Relaxed structures: ScInAl2N4

The amount of Si in ScInAl2N4 was varied, by putting it in place of one Al atom in cells of 32 and 16 atoms. In each cell the atoms and the lattice relaxed.

ScInAl2N4 (R-3m), relaxed in LAK (VASP):
{"group": "R-3m", "cell": {"a": 3.072, "c": 30.228}, "sites": [["Al", "6c", 0, 0, 0.2483], ["In", "3a", 0, 0, 0], ["N", "6c", 0, 0, 0.1223], ["N", "6c", 0, 0, 0.3817], ["Sc", "3b", 0, 0, 0.5]]}

ScInAl2N4 (R-3m), relaxed in WC (SIESTA):
{"group": "R-3m", "cell": {"a": 3.069, "c": 30.109}, "sites": [["Al", "6c", 0, 0, 0.248], ["In", "3a", 0, 0, 0], ["N", "6c", 0, 0, 0.1232], ["N", "6c", 0, 0, 0.382], ["Sc", "3b", 0, 0, 0.5]]}

Si substituting for Al in ScInAl2N4 (R-3m), 12.5% Si, relaxed in PBE (Quantum ESPRESSO):
{"group": "R3m", "cell": {"a": 6.121, "c": 30.385}, "sites": [["Al", "3a", 0, 0, 0.7521], ["Al", "9b", 0.1671, 0.3342, 0.0857], ["Al", "9b", 0.1678, 0.3357, 0.5814], ["In", "3a", 0, 0, 0.0014], ["In", "9b", 0.1668, 0.3336, 0.3335], ["N", "3a", 0, 0, 0.122], ["N", "3a", 0, 0, 0.3814], ["N", "3a", 0, 0, 0.618], ["N", "3a", 0, 0, 0.8779], ["N", "9b", 0.0003, 0.5002, 0.3815], ["N", "9b", 0.0015, 0.5008, 0.1223], ["N", "9b", 0.013, 0.5065, 0.8793], ["N", "9b", 0.1719, 0.3438, 0.9503], ["Sc", "3a", 0, 0, 0.5003], ["Sc", "9b", 0.0013, 0.5006, 0.4994], ["Si", "3a", 0, 0, 0.2464]]}

Si substituting for Al in ScInAl2N4 (R-3m), 12.5% Si, relaxed in LAK (VASP):
{"group": "R3m", "cell": {"a": 6.105, "c": 30.37}, "sites": [["Al", "3a", 0, 0, 0.2481], ["Al", "9b", 0.0009, 0.5004, 0.2479], ["Al", "9b", 0.0024, 0.5012, 0.7517], ["In", "3a", 0, 0, 0.9989], ["In", "9b", 0.0004, 0.5002, 0.9998], ["N", "3a", 0, 0, 0.1214], ["N", "3a", 0, 0, 0.3818], ["N", "3a", 0, 0, 0.6187], ["N", "3a", 0, 0, 0.8787], ["N", "9b", 0.0001, 0.5001, 0.6187], ["N", "9b", 0.0088, 0.5044, 0.3827], ["N", "9b", 0.1674, 0.3348, 0.2118], ["N", "9b", 0.1732, 0.3465, 0.4533], ["Sc", "3a", 0, 0, 0.4996], ["Sc", "9b", 0.1673, 0.3347, 0.834], ["Si", "3a", 0, 0, 0.7536]]}

Si substituting for Al in ScInAl2N4 (R-3m), 12.5% Si, relaxed in WC (SIESTA):
{"group": "R3m", "cell": {"a": 6.102, "c": 30.247}, "sites": [["Al", "3a", 0, 0, 0.2477], ["Al", "9b", 0.0007, 0.5004, 0.2475], ["Al", "9b", 0.0021, 0.501, 0.7521], ["In", "3a", 0, 0, 0.9988], ["In", "9b", 0.0003, 0.5001, 0.9998], ["N", "3a", 0, 0, 0.1224], ["N", "3a", 0, 0, 0.3822], ["N", "3a", 0, 0, 0.6182], ["N", "3a", 0, 0, 0.8776], ["N", "9b", 0.0106, 0.5053, 0.3832], ["N", "9b", 0.1669, 0.3338, 0.9515], ["N", "9b", 0.1674, 0.3349, 0.2106], ["N", "9b", 0.1727, 0.3453, 0.4544], ["Sc", "3a", 0, 0, 0.4997], ["Sc", "9b", 0.1673, 0.3347, 0.834], ["Si", "3a", 0, 0, 0.7536]]}
